Relaxed structures: Ni3Cu

Films of Ni3Cu with (110) faces were cut to different thicknesses. Each has the bulk's composition, and bare surfaces. Indices refer to the conventional cell of the ordered crystal (P4/mmm). On the cubic axes of the simpler crystal in which Ni and Cu aren't told apart, (110) is of the type {100}. The in-plane lattice was held at the bulk's, and all atoms relaxed.

Ni3Cu (P4/mmm), spin-polarized, relaxed in r2SCAN:
{"group": "P4/mmm", "cell": {"a": 2.474, "c": 7.0}, "sites": [["Cu", "1b", 0, 0, 0.5], ["Ni", "1a", 0, 0, 0], ["Ni", "2h", 0.5, 0.5, 0.243]]}

Ni3Cu (P4/mmm), spin-polarized, relaxed in r2SCAN+rVV10:
{"group": "P4/mmm", "cell": {"a": 2.465, "c": 6.973}, "sites": [["Cu", "1b", 0, 0, 0.5], ["Ni", "1a", 0, 0, 0], ["Ni", "2h", 0.5, 0.5, 0.2433]]}

The (110) surface of Ni3Cu (P4/mmm), 3.5 Å film, spin-polarized, relaxed in r2SCAN:
8
Lattice="7.0002 0 0 0 3.4992 0 0 0 14.7436" pbc="T T F"
Cu 3.5 1.75 6.485
Ni 1.737 0 6.568
Ni 5.263 0 6.568
Ni 0 1.75 6.596
Ni 0 0 8.148
Ni 1.737 1.75 8.175
Ni 5.263 1.75 8.175
Cu 3.5 0 8.258

The (110) surface of Ni3Cu (P4/mmm), 3.5 Å film, spin-polarized, relaxed in PBEsol:
8
Lattice="6.9713 0 0 0 3.4871 0 0 0 14.7436" pbc="T T F"
Cu 3.486 1.744 6.495
Ni 1.718 0 6.568
Ni 5.253 0 6.568
Ni 0 1.744 6.576
Ni 0 0 8.168
Cu 3.486 0 8.248
Ni 1.718 1.744 8.176
Ni 5.253 1.744 8.176

The (110) surface of Ni3Cu (P4/mmm), 3.5 Å film, spin-polarized, relaxed in r2SCAN+rVV10:
8
Lattice="6.973 0 0 0 3.4865 0 0 0 14.7436" pbc="T T F"
Cu 3.486 1.743 6.484
Ni 1.731 0 6.566
Ni 5.242 0 6.566
Ni 0 1.743 6.593
Ni 0 0 8.15
Ni 1.731 1.743 8.178
Ni 5.242 1.743 8.178
Cu 3.486 0 8.259

The (110) surface of Ni3Cu (P4/mmm), 5.2 Å film, spin-polarized, relaxed in r2SCAN:
12
Lattice="7.0002 0 0 0 3.4992 0 0 0 16.4872" pbc="T T F"
Ni 1.703 0 6.544
Ni 5.297 0 6.544
Cu 3.5 1.75 6.483
Ni 0 1.75 6.59
Ni 0 0 8.244
Cu 3.5 0 8.244
Ni 1.743 1.75 8.244
Ni 5.257 1.75 8.244
Ni 1.703 0 9.943
Ni 5.297 0 9.943
Ni 0 1.75 9.897
Cu 3.5 1.75 10.004

The (110) surface of Ni3Cu (P4/mmm), 5.2 Å film, spin-polarized, relaxed in PBEsol:
12
Lattice="6.9713 0 0 0 3.4871 0 0 0 16.4872" pbc="T T F"
Cu 3.486 1.744 6.472
Ni 1.691 0 6.554
Ni 5.281 0 6.554
Ni 0 1.744 6.592
Ni 0 0 8.244
Cu 3.486 0 8.244
Ni 1.744 1.744 8.244
Ni 5.227 1.744 8.244
Ni 1.691 0 9.933
Ni 5.281 0 9.933
Ni 0 1.744 9.895
Cu 3.486 1.744 10.015

The (110) surface of Ni3Cu (P4/mmm), 5.2 Å film, spin-polarized, relaxed in r2SCAN+rVV10:
12
Lattice="6.973 0 0 0 3.4865 0 0 0 16.4872" pbc="T T F"
Ni 1.698 0 6.543
Ni 5.275 0 6.543
Cu 3.486 1.743 6.485
Ni 0 1.743 6.588
Ni 0 0 8.244
Cu 3.486 0 8.244
Ni 1.735 1.743 8.244
Ni 5.238 1.743 8.244
Ni 1.698 0 9.944
Ni 5.275 0 9.944
Ni 0 1.743 9.9
Cu 3.486 1.743 10.002

The (110) surface of Ni3Cu (P4/mmm), 7.0 Å film, spin-polarized, relaxed in r2SCAN:
16
Lattice="7.0002 0 0 0 3.4992 0 0 0 18.2307" pbc="T T F"
Ni 1.693 0 6.543
Ni 5.308 0 6.543
Cu 3.5 1.75 6.468
Ni 0 1.75 6.575
Cu 3.5 0 8.22
Ni 1.721 1.75 8.217
Ni 5.279 1.75 8.217
Ni 0 0 8.261
Ni 1.721 0 10.014
Ni 5.279 0 10.014
Ni 0 1.75 9.97
Cu 3.5 1.75 10.011
Ni 0 0 11.656
Ni 1.693 1.75 11.688
Ni 5.308 1.75 11.688
Cu 3.5 0 11.763

The (110) surface of Ni3Cu (P4/mmm), 7.0 Å film, spin-polarized, relaxed in PBEsol:
16
Lattice="6.9713 0 0 0 3.4871 0 0 0 18.2307" pbc="T T F"
Cu 3.486 1.744 6.475
Ni 1.685 0 6.561
Ni 5.287 0 6.561
Ni 0 1.744 6.592
Cu 3.486 0 8.222
Ni 1.722 1.744 8.231
Ni 5.249 1.744 8.231
Ni 0 0 8.259
Ni 1.722 0 9.999
Ni 5.249 0 9.999
Ni 0 1.744 9.971
Cu 3.486 1.744 10.009
Ni 0 0 11.639
Ni 1.685 1.744 11.67
Ni 5.287 1.744 11.67
Cu 3.486 0 11.756

The (110) surface of Ni3Cu (P4/mmm), 7.0 Å film, spin-polarized, relaxed in r2SCAN+rVV10:
16
Lattice="6.973 0 0 0 3.4865 0 0 0 18.2307" pbc="T T F"
Ni 1.686 0 6.544
Ni 5.287 0 6.544
Cu 3.486 1.743 6.471
Ni 0 1.743 6.574
Cu 3.486 0 8.222
Ni 1.716 1.743 8.219
Ni 5.257 1.743 8.219
Ni 0 0 8.264
Ni 1.716 0 10.012
Ni 5.257 0 10.012
Ni 0 1.743 9.966
Cu 3.486 1.743 10.008
Ni 0 0 11.656
Ni 1.686 1.743 11.687
Ni 5.287 1.743 11.687
Cu 3.486 0 11.76

The (110) surface of Ni3Cu (P4/mmm), 8.7 Å film, spin-polarized, relaxed in r2SCAN:
20
Lattice="7.0002 0 0 0 3.4992 0 0 0 19.9743" pbc="T T F"
Ni 1.698 0 6.537
Ni 5.302 0 6.537
Cu 3.5 1.75 6.475
Ni 0 1.75 6.571
Ni 0 0 8.23
Cu 3.5 0 8.216
Ni 1.72 1.75 8.224
Ni 5.28 1.75 8.224
Ni 1.708 0 9.987
Ni 5.292 0 9.987
Ni 0 1.75 9.987
Cu 3.5 1.75 9.987
Ni 0 0 11.744
Cu 3.5 0 11.758
Ni 1.72 1.75 11.75
Ni 5.28 1.75 11.75
Ni 1.698 0 13.437
Ni 5.302 0 13.437
Ni 0 1.75 13.404
Cu 3.5 1.75 13.499

The (110) surface of Ni3Cu (P4/mmm), 8.7 Å film, spin-polarized, relaxed in PBEsol:
20
Lattice="6.9713 0 0 0 3.4871 0 0 0 19.9743" pbc="T T F"
Cu 3.486 1.744 6.478
Ni 1.685 0 6.554
Ni 5.286 0 6.554
Ni 0 1.744 6.582
Ni 0 0 8.248
Cu 3.486 0 8.221
Ni 1.717 1.744 8.235
Ni 5.254 1.744 8.235
Ni 1.703 0 9.987
Ni 5.268 0 9.987
Ni 0 1.744 9.987
Cu 3.486 1.744 9.987
Ni 0 0 11.726
Ni 1.717 1.744 11.739
Ni 5.254 1.744 11.739
Cu 3.486 0 11.754
Ni 1.685 0 13.42
Ni 5.286 0 13.42
Ni 0 1.744 13.393
Cu 3.486 1.744 13.496

The (110) surface of Ni3Cu (P4/mmm), 8.7 Å film, spin-polarized, relaxed in r2SCAN+rVV10:
20
Lattice="6.973 0 0 0 3.4865 0 0 0 19.9743" pbc="T T F"
Ni 1.693 0 6.541
Ni 5.28 0 6.541
Cu 3.486 1.743 6.481
Ni 0 1.743 6.574
Ni 0 0 8.237
Cu 3.486 0 8.222
Ni 1.715 1.743 8.228
Ni 5.258 1.743 8.228
Ni 1.704 0 9.987
Ni 5.269 0 9.987
Ni 0 1.743 9.987
Cu 3.486 1.743 9.987
Ni 0 0 11.738
Ni 1.715 1.743 11.746
Ni 5.258 1.743 11.746
Cu 3.486 0 11.753
Ni 1.693 0 13.433
Ni 5.28 0 13.433
Ni 0 1.743 13.4
Cu 3.486 1.743 13.493
